Relaxed structures: HfV2SnS8

In HfV2SnS8, the spins of the V atoms were started parallel, alternating in sign from one plane of V to the next, or absent. Indices refer to the conventional cell of the ordered crystal (P2/m). The atoms, the lattice and the sizes of the moments relaxed in each state.

HfV2SnS8 (P2/m), spins ferromagnetic, relaxed in r2SCAN+D3(BJ):
{"group": "P2/m", "cell": {"a": 6.119, "b": 3.467, "c": 11.413, "beta": 90.15}, "sites": [["Hf", "1c", 0, 0, 0.5], ["S", "2m", 0.3477, 0, 0.3794], ["S", "2m", 0.3491, 0, 0.878], ["S", "2n", 0.1803, 0.5, 0.6265], ["S", "2n", 0.1849, 0.5, 0.1255], ["Sn", "1a", 0, 0, 0], ["V", "1e", 0.5, 0.5, 0], ["V", "1h", 0.5, 0.5, 0.5]]}

HfV2SnS8 (P2/m), spins ferromagnetic, relaxed in rVV10:
{"group": "P2/m", "cell": {"a": 6.227, "b": 3.508, "c": 11.337, "beta": 90.32}, "sites": [["Hf", "1c", 0, 0, 0.5], ["S", "2m", 0.3493, 0, 0.6225], ["S", "2m", 0.3526, 0, 0.1236], ["S", "2n", 0.1796, 0.5, 0.3715], ["S", "2n", 0.1958, 0.5, 0.8712], ["Sn", "1a", 0, 0, 0], ["V", "1e", 0.5, 0.5, 0], ["V", "1h", 0.5, 0.5, 0.5]]}

HfV2SnS8 (P2/m), spins ferromagnetic, relaxed in HSE06+D3(BJ):
{"group": "P2/m", "cell": {"a": 6.03, "b": 3.468, "c": 11.002, "beta": 90.14}, "sites": [["Hf", "1c", 0, 0, 0.5], ["S", "2m", 0.3491, 0, 0.6236], ["S", "2m", 0.3518, 0, 0.126], ["S", "2n", 0.1811, 0.5, 0.8708], ["S", "2n", 0.1853, 0.5, 0.3697], ["Sn", "1a", 0, 0, 0], ["V", "1e", 0.5, 0.5, 0], ["V", "1h", 0.5, 0.5, 0.5]]}

HfV2SnS8 (P2/m), spins alternating (001) planes, relaxed in r2SCAN+D3(BJ):
{"group": "P2/m", "cell": {"a": 6.116, "b": 3.467, "c": 11.451, "beta": 90.19}, "sites": [["Hf", "1c", 0, 0, 0.5], ["S", "2m", 0.3476, 0, 0.3798], ["S", "2m", 0.3488, 0, 0.8783], ["S", "2n", 0.1805, 0.5, 0.6261], ["S", "2n", 0.1851, 0.5, 0.1251], ["Sn", "1a", 0, 0, 0], ["V", "1e", 0.5, 0.5, 0], ["V", "1h", 0.5, 0.5, 0.5]]}

HfV2SnS8 (P2/m), spins alternating (001) planes, relaxed in rVV10:
{"group": "P2/m", "cell": {"a": 6.228, "b": 3.508, "c": 11.352, "beta": 90.37}, "sites": [["Hf", "1c", 0, 0, 0.5], ["S", "2m", 0.3496, 0, 0.6222], ["S", "2m", 0.3528, 0, 0.1234], ["S", "2n", 0.1792, 0.5, 0.3717], ["S", "2n", 0.1961, 0.5, 0.8714], ["Sn", "1a", 0, 0, 0], ["V", "1e", 0.5, 0.5, 0], ["V", "1h", 0.5, 0.5, 0.5]]}

HfV2SnS8 (P2/m), spins alternating (001) planes, relaxed in HSE06+D3(BJ):
{"group": "P2/m", "cell": {"a": 6.029, "b": 3.469, "c": 11.013, "beta": 90.11}, "sites": [["Hf", "1c", 0, 0, 0.5], ["S", "2m", 0.349, 0, 0.6235], ["S", "2m", 0.3517, 0, 0.126], ["S", "2n", 0.1811, 0.5, 0.8709], ["S", "2n", 0.1854, 0.5, 0.3698], ["Sn", "1a", 0, 0, 0], ["V", "1e", 0.5, 0.5, 0], ["V", "1h", 0.5, 0.5, 0.5]]}

HfV2SnS8 (P2/m), no spin, relaxed in r2SCAN+D3(BJ):
{"group": "P2/m", "cell": {"a": 6.095, "b": 3.432, "c": 11.448, "beta": 90.53}, "sites": [["Hf", "1c", 0, 0, 0.5], ["S", "2m", 0.3503, 0, 0.621], ["S", "2m", 0.3515, 0, 0.1213], ["S", "2n", 0.1827, 0.5, 0.3735], ["S", "2n", 0.192, 0.5, 0.8744], ["Sn", "1a", 0, 0, 0], ["V", "1e", 0.5, 0.5, 0], ["V", "1h", 0.5, 0.5, 0.5]]}

HfV2SnS8 (P2/m), no spin, relaxed in rVV10:
{"group": "P2/m", "cell": {"a": 6.203, "b": 3.488, "c": 11.406, "beta": 90.62}, "sites": [["Hf", "1c", 0, 0, 0.5], ["S", "2m", 0.3503, 0, 0.6225], ["S", "2m", 0.3533, 0, 0.1233], ["S", "2n", 0.1819, 0.5, 0.3719], ["S", "2n", 0.1971, 0.5, 0.8715], ["Sn", "1a", 0, 0, 0], ["V", "1e", 0.5, 0.5, 0], ["V", "1h", 0.5, 0.5, 0.5]]}

HfV2SnS8 (P2/m), no spin, relaxed in HSE06+D3(BJ):
{"group": "P2/m", "cell": {"a": 6.029, "b": 3.373, "c": 11.041, "beta": 91.2}, "sites": [["Hf", "1c", 0, 0, 0.5], ["S", "2m", 0.3525, 0, 0.6253], ["S", "2m", 0.3532, 0, 0.1256], ["S", "2n", 0.185, 0.5, 0.3681], ["S", "2n", 0.1916, 0.5, 0.8702], ["Sn", "1a", 0, 0, 0], ["V", "1e", 0.5, 0.5, 0], ["V", "1h", 0.5, 0.5, 0.5]]}
